Relaxed structures: Ge

Films of Ge with (0001) faces were cut to different thicknesses. Hydrogen caps every broken bond. The in-plane lattice was held at the bulk's, and all atoms relaxed.

Ge (P63/mmc), relaxed in PBEsol (SIESTA):
{"group": "P6_3/mmc", "cell": {"a": 4.044, "c": 13.251}, "sites": [["Ge", "4e", 0, 0, 0.0933], ["Ge", "4f", "1/3", "2/3", 0.1559]]}

The (0001) surface of Ge (P63/mmc), 6.7 Å film, hydrogen-capped, relaxed in r2SCAN (VASP):
6
Lattice="4.0044 0 0 -2.0022 3.4679 0 0 0 20.2823" pbc="T T F"
H 2.002 1.156 6.599
Ge 2.002 1.156 8.14
Ge 0 0 8.922
Ge 0 0 11.36
Ge 0 2.312 12.142
H 0 2.312 13.684

The (0001) surface of Ge (P63/mmc), 6.7 Å film, hydrogen-capped, relaxed in PBEsol (SIESTA):
6
Lattice="4.0454 0 0 -2.0227 3.5035 0 0 0 20.2823" pbc="T T F"
H 2.023 1.168 6.554
Ge 2.023 1.168 8.124
Ge 0 0 8.912
Ge 0 0 11.37
Ge 0 2.336 12.158
H 0 2.336 13.728

The (0001) surface of Ge (P63/mmc), 13.4 Å film, hydrogen-capped, relaxed in r2SCAN (VASP):
10
Lattice="4.0044 0 0 -2.0022 3.4679 0 0 0 26.958" pbc="T T F"
H 2.002 1.156 6.646
Ge 2.002 1.156 8.189
Ge 0 0 8.972
Ge 0 0 11.418
Ge 0 2.312 12.243
Ge 0 2.312 14.715
Ge 0 0 15.54
Ge 0 0 17.986
Ge 2.002 1.156 18.769
H 2.002 1.156 20.312

The (0001) surface of Ge (P63/mmc), 13.4 Å film, hydrogen-capped, relaxed in PBEsol (SIESTA):
10
Lattice="4.0454 0 0 -2.0227 3.5035 0 0 0 26.958" pbc="T T F"
H 2.023 1.168 6.586
Ge 2.023 1.168 8.156
Ge 0 0 8.945
Ge 0 0 11.408
Ge 0 2.336 12.234
Ge 0 2.336 14.724
Ge 0 0 15.55
Ge 0 0 18.013
Ge 2.023 1.168 18.801
H 2.023 1.168 20.372

The (0001) surface of Ge (P63/mmc), 20.0 Å film, hydrogen-capped, relaxed in r2SCAN (VASP):
14
Lattice="4.0044 0 0 -2.0022 3.4679 0 0 0 33.6337" pbc="T T F"
H 2.002 1.156 6.7
Ge 2.002 1.156 8.242
Ge 0 0 9.025
Ge 0 0 11.469
Ge 0 2.312 12.294
Ge 0 2.312 14.767
Ge 0 0 15.591
Ge 0 0 18.042
Ge 2.002 1.156 18.867
Ge 2.002 1.156 21.34
Ge 0 0 22.165
Ge 0 0 24.609
Ge 0 2.312 25.391
H 0 2.312 26.934

The (0001) surface of Ge (P63/mmc), 20.0 Å film, hydrogen-capped, relaxed in PBEsol (SIESTA):
14
Lattice="4.0454 0 0 -2.0227 3.5035 0 0 0 33.6337" pbc="T T F"
H 2.023 1.168 6.612
Ge 2.023 1.168 8.183
Ge 0 0 8.971
Ge 0 0 11.435
Ge 0 2.336 12.262
Ge 0 2.336 14.755
Ge 0 0 15.581
Ge 0 0 18.052
Ge 2.023 1.168 18.879
Ge 2.023 1.168 21.372
Ge 0 0 22.198
Ge 0 0 24.662
Ge 0 2.336 25.451
H 0 2.336 27.021
